Relaxed structures from a DFT study of interstitial N in CeO2 (Fm-3m)

They can include metastable forms and reference structures, such as a clean host or a free molecule. Learned potentials proposed many of the starting structures, and made any amorphous part.

A periodic cell (Ce39NO78, charge +3), relaxed in r2SCAN:
118
Lattice="-8.1565 5.4377 8.1565 -8.1565 -8.1565 5.4377 8.1565 5.4377 8.1565" pbc="T T T"
O -1.377 -1.296 1.292
Ce -2.775 -0.069 2.788
O -1.374 1.43 4.026
O 1.381 1.43 4.034
O -4.062 -4.076 4.071
O -4.068 -1.377 4.086
O -1.356 -1.332 4.062
O -4.088 1.317 4.097
Ce -5.344 -5.387 5.369
Ce 0.003 0.007 5.447
Ce -2.691 -2.725 5.453
Ce -5.448 -0.045 5.455
Ce -2.753 2.707 5.486
Ce 2.757 2.709 5.489
N -8.112 -6.178 6.169
O -9.191 -6.688 6.673
O -7.075 -6.726 6.714
O -6.776 3.919 6.697
O -4.055 -4.091 6.768
O -6.794 -1.411 6.815
O -4.063 -1.372 6.807
O -1.343 -1.361 6.785
O -6.788 1.28 6.792
O -4.07 1.348 6.814
O -1.355 1.355 6.778
O 1.359 1.356 6.782
O -4.078 4.074 6.815
O 4.086 4.074 6.816
O -6.765 -4.104 6.925
O -1.367 4.087 6.869
O 1.374 4.087 6.868
Ce -5.411 -2.699 8.166
Ce -8.154 -0.013 8.162
Ce -2.696 -0.02 8.164
Ce -5.397 2.664 8.165
Ce 0.001 2.71 8.172
Ce -2.727 5.422 8.176
Ce 2.735 5.421 8.175
Ce -8.155 -5.174 8.52
O -6.773 4.129 9.447
O -4.08 -4.109 9.511
O -4.071 -1.376 9.516
O -1.352 -1.393 9.517
O -9.515 -1.314 9.542
O -6.791 -1.316 9.541
O -4.063 1.337 9.514
O -1.345 1.322 9.535
O 1.351 1.323 9.534
O -9.514 1.404 9.519
O -6.793 1.399 9.52
O -1.355 4.053 9.544
O 1.359 4.053 9.544
O -4.058 4.056 9.552
O 4.064 4.055 9.551
O -9.531 -3.98 9.664
O -6.778 -3.98 9.666
Ce -2.736 -2.74 10.841
Ce 0.003 -0.07 10.893
Ce -10.856 0.008 10.868
Ce -5.45 0.008 10.869
Ce -8.153 2.721 10.871
Ce -2.69 2.697 10.874
Ce 2.696 2.696 10.875
Ce -5.372 5.368 10.945
Ce 0.003 5.379 10.876
Ce -8.154 -2.626 10.998
O -1.389 -1.499 12.224
O -12.214 -1.34 12.234
O -4.099 -1.341 12.233
O -9.5 1.384 12.23
O -6.805 1.386 12.23
O -4.085 1.364 12.225
O -6.793 4.108 12.219
O -4.081 4.06 12.243
O -1.359 6.732 12.215
O 1.364 6.732 12.215
O -9.515 -1.333 12.274
O -6.795 -1.333 12.274
O -1.364 1.29 12.267
O 1.378 1.292 12.268
O -1.349 4.011 12.263
O 1.356 4.013 12.261
O -4.065 6.755 12.254
Ce -2.804 0.053 13.523
Ce 0.003 8.024 13.497
Ce -8.152 0.016 13.62
Ce -5.459 2.713 13.61
Ce 0.004 2.67 13.645
Ce -2.703 5.394 13.611
O -9.511 1.347 14.947
O -6.796 1.347 14.949
O -4.1 1.347 14.925
O -6.806 4.077 14.942
O -1.364 6.72 14.949
O -1.374 9.358 14.854
O -12.384 -1.376 14.962
O -9.552 -1.378 14.964
O -6.745 -1.379 14.964
O -3.904 -1.377 14.961
O -1.355 4.031 14.969
O -4.087 4.066 14.963
O -4.081 6.785 14.971
O -1.389 1.343 15.077
Ce 0.003 10.504 16.042
Ce -10.885 -0.019 16.314
Ce -5.421 -0.019 16.315
Ce -8.151 2.686 16.314
Ce -2.739 2.739 16.322
Ce -5.455 5.418 16.321
Ce -2.754 8.102 16.322
O -9.52 1.31 17.632
O -6.785 1.311 17.631
O -4.072 1.329 17.67
O -6.796 4.045 17.679
O -4.08 4.06 17.672
O -4.088 6.774 17.672
Ce -5.413 2.697 19.001
O -6.77 3.935 20.388

A periodic cell (Ce39NO78, charge -2, atomic moments summing to 0.7 μB), relaxed in r2SCAN:
118
Lattice="-8.1565 5.4377 8.1565 -8.1565 -8.1565 5.4377 8.1565 5.4377 8.1565" pbc="T T T"
O -1.359 -1.37 1.355
Ce -2.705 -0.02 2.706
O -3.974 1.259 4.001
O -4.08 -4.09 4.077
O -4.077 -1.391 4.082
O -1.348 -1.37 4.076
O -1.326 1.355 4.081
O 1.374 1.355 4.079
Ce -5.437 -5.448 5.435
Ce -2.723 -2.726 5.432
Ce -5.416 0.042 5.45
Ce 0.005 0.006 5.433
N -5.437 2.719 5.437
Ce -2.76 2.695 5.427
Ce 2.719 2.718 5.438
O -6.793 -6.796 6.804
O -6.794 -4.084 6.795
O -4.079 -4.094 6.796
O -6.789 -1.379 6.796
O -4.077 -1.395 6.794
O -1.36 -1.359 6.787
O -1.33 1.36 6.794
O 1.369 1.365 6.798
O -4.034 4.119 6.827
O -1.355 4.072 6.794
O 1.357 4.081 6.797
O 4.064 4.082 6.796
O -6.875 1.283 6.871
O -3.983 1.253 6.876
O -6.901 4.178 6.874
Ce -5.438 -2.72 8.147
Ce -5.449 2.708 8.07
Ce -0.003 2.719 8.148
Ce -8.155 -5.435 8.165
Ce -8.165 -0.009 8.171
Ce -2.706 -0.014 8.176
Ce -2.717 5.439 8.158
O -9.496 -4.089 9.517
O -6.794 -4.084 9.518
O -4.088 -4.085 9.515
O -9.521 -1.366 9.525
O -6.799 -1.372 9.52
O -4.083 -1.371 9.518
O -1.358 -1.361 9.526
O -9.525 1.355 9.52
O -6.802 1.353 9.532
O -4.082 1.356 9.533
O -1.353 1.363 9.521
O 1.361 1.374 9.518
O -6.795 4.071 9.533
O -4.077 4.074 9.514
O -1.359 4.077 9.512
O 1.358 4.084 9.514
O 4.074 4.077 9.508
Ce -8.163 -2.73 10.88
Ce -2.723 -2.725 10.88
Ce -10.884 -0.008 10.879
Ce -5.438 0.004 10.866
Ce 0.004 0.006 10.881
Ce -8.145 2.713 10.871
Ce -2.73 2.716 10.866
Ce 2.718 2.729 10.878
Ce -5.437 5.419 10.865
Ce -0.001 5.435 10.873
O -12.242 -1.359 12.234
O -9.514 -1.363 12.238
O -6.8 -1.357 12.237
O -4.083 -1.356 12.229
O -1.37 -1.349 12.237
O -9.515 1.352 12.234
O -6.793 1.357 12.234
O -4.082 1.36 12.236
O -1.361 1.365 12.235
O 1.362 1.37 12.236
O -6.792 4.074 12.24
O -4.075 4.075 12.232
O -1.36 4.08 12.231
O 1.367 4.077 12.236
O -4.076 6.793 12.235
O -1.363 6.803 12.238
O 1.315 6.755 12.205
Ce -5.438 -2.701 13.605
Ce -0.014 -2.7 13.607
Ce -8.145 0.002 13.603
Ce -2.731 0.005 13.599
Ce -5.437 2.713 13.604
Ce 0.009 2.725 13.59
Ce -2.712 5.448 13.589
Ce 0.041 8.179 13.605
O -4.08 -1.353 14.936
O -9.522 1.355 14.949
O -6.793 1.362 14.936
O -4.074 1.366 14.937
O -1.35 1.363 14.95
O -4.076 4.09 14.95
O -1.354 4.084 14.945
O -12.233 -1.367 14.956
O -9.516 -1.358 14.957
O -6.798 -1.356 14.955
O -1.36 -1.349 14.958
O -6.792 4.089 14.951
O -4.081 6.802 14.952
O -1.379 6.807 14.953
O -1.393 9.52 14.951
Ce -10.872 -0.001 16.321
Ce -8.169 2.732 16.294
Ce -2.71 2.727 16.298
Ce -5.437 5.438 16.322
Ce -2.72 8.153 16.305
Ce -5.426 0.01 16.4
O -4.001 1.435 17.598
O -6.893 1.465 17.594
O -9.546 1.358 17.676
O -6.797 4.113 17.675
O -4.086 4.097 17.674
O -4.081 6.802 17.674
Ce -5.459 2.676 19.02
O -6.797 4.109 20.387

A periodic cell (Ce39NO78, atomic moments summing to 0.8 μB), relaxed in r2SCAN:
118
Lattice="-8.1565 5.4377 8.1565 -8.1565 -8.1565 5.4377 8.1565 5.4377 8.1565" pbc="T T T"
O -1.363 -1.363 1.339
Ce -2.728 0 2.714
O -4.048 -4.056 4.034
O -1.349 -1.352 4.064
O -4.072 -1.349 4.065
O -4.1 1.361 4.079
O -1.409 1.381 4.087
O 1.299 1.27 4.21
Ce -5.364 -5.386 5.327
Ce -2.709 -2.709 5.431
Ce -5.446 0.005 5.433
Ce 2.687 2.698 5.422
Ce -0.005 -0.005 5.457
Ce -2.751 2.716 5.459
O -6.871 -3.91 6.719
O -4.058 -4.066 6.751
O -4.088 -1.36 6.787
O -1.371 -1.368 6.799
O -6.8 -1.29 6.796
O -6.805 1.39 6.794
O -4.095 1.363 6.804
O -1.378 1.355 6.806
O 1.352 1.357 6.841
O -6.824 4.087 6.799
O -4.101 4.082 6.81
O -1.368 4.071 6.803
O 1.35 4.069 6.793
O 4.062 4.063 6.774
N -6.741 -6.705 6.859
O -6.023 -5.89 7.586
Ce -5.462 -2.726 8.129
Ce -8.156 0.011 8.149
Ce 8.115 5.414 8.122
Ce -8.272 -5.386 8.229
Ce -2.732 -0.013 8.156
Ce -5.448 2.72 8.158
Ce -0.003 2.71 8.159
Ce -2.702 5.428 8.158
O -9.563 -4.054 9.545
O -6.842 -4.059 9.534
O -4.11 -4.111 9.483
O -4.094 -1.386 9.503
O -1.372 -1.374 9.512
O -9.519 -1.349 9.508
O -6.802 -1.347 9.506
O -4.08 1.326 9.516
O -1.363 1.34 9.522
O -9.515 1.366 9.505
O -6.797 1.387 9.517
O 1.355 1.356 9.516
O -6.796 4.135 9.524
O -1.356 4.06 9.522
O 1.36 4.076 9.506
O 4.079 4.078 9.498
O -4.077 4.016 9.55
Ce -2.746 -2.74 10.849
Ce -10.855 0.001 10.846
Ce -8.158 -2.708 10.884
Ce -5.44 -0.011 10.872
Ce 0.001 -0.009 10.872
Ce -8.157 2.718 10.876
Ce -2.699 2.68 10.875
Ce 2.713 2.733 10.852
Ce 0.003 5.435 10.867
Ce -5.358 5.321 10.955
O -9.51 -1.356 12.226
O -6.795 -1.371 12.229
O -4.082 -1.376 12.224
O -1.372 -1.383 12.225
O -12.227 -1.339 12.193
O -6.794 1.334 12.236
O -4.075 1.335 12.236
O -1.352 1.338 12.24
O -9.504 1.366 12.223
O 1.389 1.36 12.192
O -6.766 4.021 12.242
O -1.359 4.074 12.23
O 1.365 4.085 12.223
O -4.081 6.75 12.234
O -1.371 6.79 12.226
O 1.344 6.799 12.231
O -4.056 4.035 12.258
Ce -5.442 -2.726 13.581
Ce -8.153 -0.006 13.591
Ce -2.726 -0.013 13.594
Ce -5.447 2.683 13.616
Ce -0.004 2.739 13.586
Ce -2.709 5.435 13.607
Ce -0.014 8.151 13.581
O -12.104 -1.451 14.898
O -9.466 -1.363 14.95
O -6.776 -1.367 14.947
O -1.357 -1.363 14.941
O -9.518 1.351 14.943
O -4.088 6.791 14.939
O -1.366 6.799 14.947
O -1.373 9.513 14.943
O -4.071 -1.367 14.951
O -6.809 1.347 14.962
O -4.102 1.349 14.958
O -1.412 1.361 14.981
O -6.806 4.063 14.963
O -4.089 4.072 14.955
O -1.37 4.086 14.954
Ce -10.891 -0.023 16.283
Ce -5.446 -0.01 16.316
Ce -8.172 2.708 16.314
Ce -2.747 2.733 16.312
Ce -5.448 5.436 16.311
Ce -2.734 8.149 16.297
O -4.08 6.798 17.65
O -9.54 1.345 17.658
O -6.816 1.358 17.676
O -4.107 1.361 17.682
O -6.808 4.072 17.68
O -4.087 4.079 17.66
Ce -5.45 2.72 19.028
O -6.812 4.08 20.4

A periodic cell (Ce39NO78, charge +2, atomic moments summing to 0.8 μB), relaxed in r2SCAN:
118
Lattice="-8.1565 5.4377 8.1565 -8.1565 -8.1565 5.4377 8.1565 5.4377 8.1565" pbc="T T T"
O -1.374 -1.336 1.311
Ce -2.754 -0.057 2.779
O -4.071 -4.077 4.076
O -4.065 -1.371 4.084
O -1.356 -1.339 4.063
O -4.082 1.324 4.093
O -1.372 1.41 4.067
O 1.378 1.409 4.064
Ce -5.376 -5.395 5.383
Ce 0.002 0.008 5.45
Ce -2.697 -2.726 5.452
Ce -5.444 -0.032 5.453
Ce -2.741 2.711 5.481
Ce 2.746 2.711 5.483
N -8.154 -6.165 6.156
O -9.251 -6.735 6.732
O -7.055 -6.735 6.731
O -6.783 3.96 6.724
O -4.05 -4.093 6.774
O -6.796 -1.383 6.812
O -4.065 -1.37 6.804
O -1.347 -1.362 6.785
O -6.788 1.305 6.795
O -4.071 1.35 6.812
O -1.355 1.356 6.798
O 1.359 1.357 6.798
O -4.077 4.075 6.816
O 4.084 4.075 6.817
O -6.749 -4.06 6.9
O -1.366 4.084 6.858
O 1.371 4.084 6.857
Ce -5.417 -2.701 8.165
Ce -8.153 -0.011 8.163
Ce -2.699 -0.015 8.165
Ce -5.409 2.676 8.165
Ce 0.001 2.712 8.176
Ce -2.729 5.426 8.173
Ce 2.735 5.426 8.175
Ce -8.154 -5.231 8.438
O -4.08 -4.105 9.513
O -4.071 -1.37 9.52
O -1.351 -1.385 9.507
O -9.514 -1.329 9.541
O -6.792 -1.329 9.54
O -4.066 1.345 9.518
O -1.349 1.331 9.539
O 1.354 1.332 9.537
O -9.514 1.382 9.52
O -6.793 1.383 9.521
O -6.777 4.101 9.468
O -4.064 4.064 9.548
O -1.356 4.06 9.542
O 1.36 4.06 9.543
O 4.069 4.064 9.548
O -9.523 -4.008 9.634
O -6.784 -4.008 9.635
Ce -2.731 -2.737 10.849
Ce 0.004 -0.059 10.893
Ce -10.86 0.003 10.874
Ce -5.446 0.004 10.875
Ce -8.153 2.716 10.869
Ce -2.697 2.703 10.877
Ce 2.703 2.702 10.877
Ce -5.396 5.38 10.934
Ce 0.002 5.393 10.881
Ce -8.154 -2.653 10.971
O -1.399 -1.471 12.197
O -12.208 -1.343 12.241
O -4.099 -1.342 12.242
O -9.505 1.376 12.233
O -6.802 1.377 12.233
O -4.078 1.361 12.232
O -6.794 4.1 12.221
O -4.086 4.066 12.24
O -1.358 6.748 12.223
O 1.363 6.748 12.223
O -4.069 6.761 12.249
O -9.51 -1.343 12.268
O -6.796 -1.343 12.268
O -1.366 1.308 12.264
O 1.373 1.309 12.265
O -1.353 4.027 12.259
O 1.359 4.029 12.258
Ce -2.775 0.044 13.54
Ce 0.004 8.06 13.524
Ce -8.153 0.01 13.615
Ce -5.454 2.711 13.608
Ce 0.003 2.68 13.643
Ce -2.707 5.406 13.609
O -9.508 1.347 14.949
O -4.101 1.345 14.931
O -6.802 4.076 14.941
O -1.367 9.397 14.88
O -12.376 -1.373 14.963
O -9.552 -1.375 14.964
O -6.754 -1.375 14.965
O -3.93 -1.374 14.964
O -6.796 1.348 14.951
O -4.086 4.068 14.961
O -1.355 4.054 14.968
O -1.363 6.742 14.952
O -4.08 6.787 14.968
O -1.4 1.379 15.057
Ce 0.004 10.591 16.1
Ce -10.886 -0.016 16.315
Ce -5.42 -0.015 16.317
Ce -8.152 2.694 16.313
Ce -2.733 2.736 16.323
Ce -5.452 5.423 16.322
Ce -2.742 8.113 16.322
O -9.52 1.32 17.641
O -6.786 1.321 17.641
O -4.071 1.333 17.671
O -6.797 4.052 17.664
O -4.08 4.067 17.676
O -4.084 6.782 17.675
Ce -5.417 2.701 19.007
O -6.751 3.967 20.351

A periodic cell (Ce39NO78, charge -3), relaxed in r2SCAN:
118
Lattice="-8.1565 5.4377 8.1565 -8.1565 -8.1565 5.4377 8.1565 5.4377 8.1565" pbc="T T T"
O -1.357 -1.359 1.357
Ce -2.706 0.004 2.71
O -4.084 -4.065 4.082
O -4.069 -1.358 4.068
O -1.358 -1.367 4.073
O -1.359 1.335 4.074
O 1.358 1.332 4.073
O -4.074 1.366 4.062
Ce -8.157 -8.143 5.441
Ce -5.425 -5.458 5.421
Ce -5.422 0.017 5.413
Ce -0.001 0.005 5.417
Ce -2.727 -2.715 5.453
Ce -2.734 2.705 5.457
Ce 2.733 2.704 5.457
O -6.715 -4.171 6.706
O -6.703 -1.268 6.693
O -6.798 -6.819 6.791
O -4.059 -4.082 6.796
O -4.052 -1.36 6.792
O -1.353 -1.366 6.795
O -1.357 1.346 6.796
O 1.355 1.346 6.796
O -6.796 1.385 6.796
O -4.082 1.356 6.808
O -6.801 4.087 6.799
O -4.089 4.078 6.801
O -1.363 4.072 6.813
O 1.36 4.073 6.814
O 4.087 4.078 6.802
Ce -0.001 2.725 8.139
Ce -2.706 5.432 8.148
Ce 2.704 5.432 8.148
Ce -8.157 -5.343 8.155
N -8.142 -2.683 8.168
Ce -5.546 -2.719 8.154
Ce -8.157 -0.113 8.154
Ce -2.727 -0.017 8.158
Ce -5.454 2.712 8.16
O -4.056 -4.077 9.517
O -4.051 -1.356 9.514
O -1.352 -1.359 9.508
O -9.519 1.382 9.52
O -6.796 1.385 9.521
O -4.068 1.367 9.514
O -1.358 1.362 9.508
O 1.356 1.362 9.506
O -6.802 4.079 9.513
O -4.079 4.079 9.514
O -1.356 4.078 9.51
O 1.354 4.078 9.51
O 4.078 4.079 9.513
O -9.604 -4.17 9.597
O -6.711 -4.176 9.602
O -9.618 -1.269 9.609
O -6.697 -1.263 9.613
Ce -8.157 -2.718 10.766
Ce -2.727 -2.722 10.857
Ce -10.893 0.023 10.89
Ce -5.421 0.024 10.892
Ce -0.001 0.019 10.88
Ce -8.157 2.703 10.866
Ce -2.705 2.726 10.877
Ce 2.703 2.726 10.877
Ce -5.453 5.441 10.867
Ce -0.001 5.432 10.886
O -12.233 -1.372 12.229
O -4.081 -1.372 12.23
O -1.358 -1.36 12.221
O -9.514 1.361 12.247
O -6.8 1.361 12.247
O -4.074 1.373 12.24
O -1.36 1.361 12.211
O 1.358 1.362 12.209
O -6.8 4.07 12.23
O -4.088 4.079 12.225
O -1.361 4.083 12.207
O 1.36 4.083 12.204
O -4.084 6.802 12.22
O -1.358 6.81 12.23
O 1.356 6.811 12.231
O -9.517 -1.361 12.259
O -6.798 -1.362 12.262
Ce -8.158 -0.02 13.585
Ce -2.733 -0.02 13.579
Ce -5.432 2.723 13.608
Ce -2.735 5.454 13.57
Ce -0.001 8.148 13.612
Ce -0.001 2.718 13.692
O -1.361 -1.38 14.947
O -1.445 1.272 14.869
O -4.107 4.077 14.95
O -1.457 4.164 14.855
O -12.227 -1.366 14.95
O -9.515 -1.362 14.96
O -6.799 -1.362 14.961
O -4.088 -1.365 14.951
O -9.512 1.358 14.959
O -6.804 1.358 14.96
O -4.1 1.357 14.954
O -6.805 4.071 14.95
O -4.076 6.792 14.964
O -1.361 6.82 14.953
O -1.357 9.523 14.954
Ce -10.884 0.017 16.308
Ce -5.432 0.016 16.308
Ce -8.158 2.718 16.312
Ce -2.621 2.719 16.311
Ce -5.433 5.422 16.315
Ce -2.705 8.15 16.317
O -9.511 1.366 17.672
O -6.803 1.366 17.672
O -4.102 1.362 17.674
O -6.806 4.08 17.665
O -4.107 4.081 17.669
O -4.09 6.805 17.671
Ce -5.432 2.716 19.014
O -6.801 4.077 20.377

A periodic cell (Ce20NO40, charge +3), relaxed in r2SCAN:
61
Lattice="-2.7188 5.4377 8.1565 8.1565 5.4377 2.7188 -8.1565 5.4377 -2.7188" pbc="T T T"
O -6.755 6.776 -1.44
Ce -5.396 5.423 -0.097
Ce -2.674 2.661 -0.023
Ce -2.683 8.18 -0.024
Ce 0.066 5.421 0.07
O -4.081 4.049 1.282
O -1.347 4.046 1.316
O -6.775 6.76 1.295
O -4.087 6.787 1.294
O -1.346 6.801 1.311
O -1.339 9.532 1.325
O 1.389 9.472 1.281
O 1.381 4.062 1.414
O 4.071 4.108 1.357
O 1.384 6.77 1.425
O 4.06 6.771 1.355
O -4.076 9.489 1.372
Ce -2.764 5.427 2.586
Ce -5.379 8.055 2.631
Ce 0 2.643 2.671
Ce 0 8.207 2.669
Ce -2.707 10.854 2.703
Ce 2.75 5.421 2.766
O -1.423 4.036 3.925
O -1.416 6.804 3.927
O -9.503 9.5 3.912
O -4.086 6.775 4.004
O 6.83 6.755 4.046
O 1.393 9.525 4.015
O 1.319 4.035 4.112
O 4.099 6.779 4.085
O -4.098 9.489 4.106
O -1.342 9.513 4.065
O -6.839 9.68 4.106
O -4.156 12.239 4.103
O -1.369 12.2 4.072
O 1.326 6.806 4.169
N -7.486 10.607 4.743
Ce -0.217 5.424 5.057
Ce 2.784 8.212 5.34
Ce -2.697 8.128 5.401
Ce 0.021 10.851 5.42
Ce -2.701 13.59 5.395
Ce -5.081 10.862 5.645
O -4.084 6.765 6.741
O -1.379 6.819 6.654
O -6.658 9.487 6.748
O 4.074 9.514 6.717
O 1.383 9.343 6.769
O -3.94 9.476 6.84
O -1.294 9.535 6.83
O -3.941 12.238 6.833
O -1.301 12.218 6.835
O -6.672 12.274 6.783
O 1.378 12.259 6.765
O 1.091 6.325 7.045
Ce -2.688 5.427 8.063
Ce 2.735 10.858 8.111
Ce -0.043 8.242 8.215
Ce -0.037 13.457 8.206
O 4.092 9.507 9.45

A periodic cell (Ce20NO40, charge +3), relaxed in HSE06:
61
Lattice="-2.7188 5.4377 8.1565 8.1565 5.4377 2.7188 -8.1565 5.4377 -2.7188" pbc="T T T"
O -4.084 4.087 -1.336
O -4.258 6.819 -1.334
Ce -2.792 2.784 -0.091
Ce -0.009 5.418 0.04
Ce -2.785 8.096 0.011
Ce -5.41 5.391 0.071
N 0.053 2.021 0.707
O -0.998 1.519 1.188
O 1.076 1.503 1.221
O -4.103 4.078 1.309
O 1.351 6.83 1.336
O -6.787 6.9 1.301
O -1.395 9.567 1.291
O 1.357 9.571 1.302
O -4.075 6.76 1.379
O -1.359 6.838 1.362
O -4.1 9.476 1.373
O -1.372 4.132 1.461
O 1.409 4.139 1.477
Ce -2.705 5.469 2.728
Ce 2.767 5.486 2.703
Ce 0.01 8.168 2.714
Ce -5.415 8.154 2.765
Ce -2.788 10.757 2.778
Ce 0.013 3.028 3.081
O -9.519 9.361 4.032
O -1.383 12.297 3.982
O -4.058 6.787 4.083
O 4.288 6.784 4.062
O -1.305 6.858 4.09
O 1.459 6.871 4.069
O -4.069 9.48 4.097
O -1.37 9.545 4.075
O -6.795 9.555 4.142
O 1.356 9.575 4.054
O -4.097 12.16 4.067
O -1.357 4.178 4.183
O 1.382 4.201 4.207
Ce 2.768 8.175 5.416
Ce -0.019 10.887 5.408
Ce -2.775 13.452 5.377
Ce 0.051 5.562 5.513
Ce -2.699 8.104 5.478
Ce -5.468 10.853 5.455
O 4.096 9.469 6.742
O -1.402 12.142 6.745
O -4.098 6.654 6.762
O -1.326 6.693 6.797
O 1.393 6.88 6.814
O -4.088 9.44 6.821
O -1.324 9.468 6.814
O 1.376 9.56 6.756
O -4.166 12.139 6.805
O 1.355 12.255 6.762
Ce -2.735 15.918 7.9
Ce 0.117 8.29 8.091
Ce 2.735 10.883 8.109
Ce 0.007 13.557 8.134
O 4.065 9.348 9.427
O 1.394 9.551 9.486
O 1.347 12.275 9.488

A periodic cell (Ce20NO40, charge +2, net moment 1 μB), relaxed in HSE06:
61
Lattice="-2.7188 5.4377 8.1565 8.1565 5.4377 2.7188 -8.1565 5.4377 -2.7188" pbc="T T T"
O -4.071 4.089 -1.339
O -4.244 6.809 -1.344
Ce -2.761 2.779 -0.079
Ce -0.004 5.419 0.036
Ce -2.766 8.117 0.008
Ce -5.418 5.391 0.066
N 0.013 2.017 0.702
O -1.07 1.456 1.267
O 1.102 1.465 1.264
O -4.112 4.073 1.315
O 1.351 6.834 1.348
O -6.786 6.87 1.336
O -1.387 9.543 1.308
O 1.368 9.551 1.317
O -1.396 4.153 1.435
O 1.422 4.162 1.447
O -4.071 6.769 1.364
O -1.353 6.837 1.351
O -4.091 9.49 1.375
Ce -2.707 5.466 2.716
Ce 2.763 5.474 2.702
Ce -5.423 8.153 2.749
Ce 0.008 8.17 2.705
Ce -2.767 10.78 2.777
Ce 0.013 2.96 2.989
O -9.516 9.406 4.047
O -1.374 12.277 4.037
O -1.349 4.148 4.148
O -4.062 6.794 4.066
O -1.317 6.844 4.066
O 4.262 6.791 4.068
O 1.448 6.853 4.071
O -6.789 9.544 4.126
O -4.064 9.491 4.088
O -1.369 9.539 4.076
O 1.354 9.562 4.062
O -4.082 12.178 4.069
O 1.376 4.166 4.167
Ce 2.76 8.165 5.426
Ce -5.459 10.864 5.446
Ce -0.013 10.892 5.42
Ce -2.755 13.491 5.395
Ce 0.044 5.527 5.485
Ce -2.701 8.109 5.471
O -4.11 6.683 6.734
O -1.303 6.716 6.752
O 1.396 6.859 6.811
O -4.084 9.461 6.809
O -1.333 9.48 6.808
O 1.366 9.545 6.768
O 4.089 9.483 6.753
O -4.157 12.164 6.802
O -1.395 12.167 6.774
O 1.354 12.248 6.778
Ce -2.725 16.022 7.946
Ce 0.078 8.255 8.097
Ce 2.73 10.883 8.121
Ce 0.004 13.566 8.146
O 4.082 9.391 9.449
O 1.398 9.536 9.487
O 1.344 12.269 9.505

A periodic cell (Ce20NO40, charge +1), relaxed in HSE06:
61
Lattice="-2.7188 5.4377 8.1565 8.1565 5.4377 2.7188 -8.1565 5.4377 -2.7188" pbc="T T T"
O -7.009 6.826 -1.38
O -4.217 6.808 -1.36
O -4.061 4.089 -1.343
Ce -2.744 2.771 -0.065
Ce -0.003 5.424 0.025
Ce -2.744 8.133 0.001
Ce -5.434 5.402 0.051
N 0.008 1.979 0.733
O -4.118 4.078 1.318
O -4.072 6.78 1.35
O -1.353 6.823 1.344
O -1.383 9.511 1.332
O 1.379 9.518 1.339
O -1.419 4.152 1.397
O 1.434 4.161 1.41
O -6.78 6.838 1.372
O 1.349 6.822 1.354
O 4.059 6.829 1.355
O -4.085 9.501 1.369
Ce -2.71 5.463 2.712
Ce 2.755 5.467 2.706
Ce -5.43 8.159 2.736
Ce 0.006 8.165 2.697
Ce -2.74 10.802 2.765
Ce 0.009 2.888 2.871
O -9.504 9.45 4.049
O -1.357 4.13 4.115
O 1.375 4.14 4.131
O -4.066 6.8 4.055
O -1.327 6.831 4.055
O 1.435 6.837 4.073
O 4.236 6.799 4.072
O 7.032 6.821 4.058
O -6.785 9.539 4.109
O -4.061 9.506 4.082
O -1.367 9.533 4.078
O 1.351 9.55 4.068
O -4.076 12.197 4.067
O -1.373 12.257 4.079
Ce 2.753 8.161 5.424
Ce -5.454 10.876 5.438
Ce -0.009 10.897 5.426
Ce -2.737 13.537 5.413
Ce 0.033 5.491 5.457
Ce -2.703 8.123 5.458
O -4.128 6.731 6.721
O -1.287 6.75 6.734
O 1.399 6.845 6.804
O -4.078 9.482 6.799
O -1.343 9.494 6.804
O 1.356 9.531 6.779
O 4.082 9.494 6.76
O -4.142 12.191 6.794
O -1.388 12.194 6.794
O 1.353 12.246 6.794
Ce -2.717 16.144 8.005
Ce 0.053 8.232 8.107
Ce 2.727 10.882 8.127
Ce -0.007 13.579 8.15
O 4.087 9.441 9.463
O 1.399 9.533 9.494

A periodic cell (Ce20NO40, net moment 1 μB), relaxed in HSE06:
61
Lattice="-2.7188 5.4377 8.1565 8.1565 5.4377 2.7188 -8.1565 5.4377 -2.7188" pbc="T T T"
O -4.087 3.997 -1.329
N -6.774 6.899 -1.33
O -6.056 7.701 -0.604
Ce -2.708 2.662 -0.017
Ce -2.754 8.112 -0.032
Ce -5.369 5.3 0.065
O 1.286 4.286 1.271
O -4.099 6.735 1.344
O -1.386 6.777 1.345
O -4.114 9.468 1.325
O -1.387 9.484 1.316
O -4.084 4.028 1.36
O -1.41 4.045 1.384
O 4.061 6.747 1.376
O 1.349 6.907 1.351
O 1.346 9.607 1.353
O -6.863 6.69 1.49
Ce -2.733 5.438 2.72
Ce 2.686 5.419 2.69
Ce -5.477 8.121 2.705
Ce -0.013 8.153 2.695
Ce -2.745 10.831 2.69
Ce -0.125 2.752 2.78
O 6.771 6.759 4.041
O -4.084 9.474 4.048
O -1.366 9.514 4.031
O -1.4 4.09 4.094
O 1.31 4.059 4.1
O -4.089 6.773 4.054
O -1.366 6.796 4.064
O 1.352 6.75 4.052
O 4.067 6.752 4.072
O 1.385 9.438 4.051
O -9.546 9.495 4.075
O -6.813 9.51 4.084
O -4.104 12.194 4.063
O -1.417 12.247 4.056
Ce -0.008 5.426 5.428
Ce -2.724 8.136 5.413
Ce 2.724 8.102 5.422
Ce -5.43 10.839 5.431
Ce -0.014 10.872 5.421
Ce -2.749 13.566 5.437
O 1.344 6.801 6.748
O -1.347 9.482 6.733
O -6.668 12.115 6.736
O -4.093 6.762 6.77
O -1.382 6.775 6.775
O -4.077 9.485 6.785
O 1.372 9.516 6.754
O 4.069 9.485 6.789
O -4.044 12.23 6.783
O -1.351 12.219 6.779
O 1.36 12.242 6.847
Ce 0.064 8.193 8.033
Ce -2.727 10.884 8.143
Ce 2.704 10.866 8.143
Ce -0.01 13.584 8.151
O 1.372 9.49 9.463
O 4.071 9.501 9.509
Ce 5.391 10.822 10.822
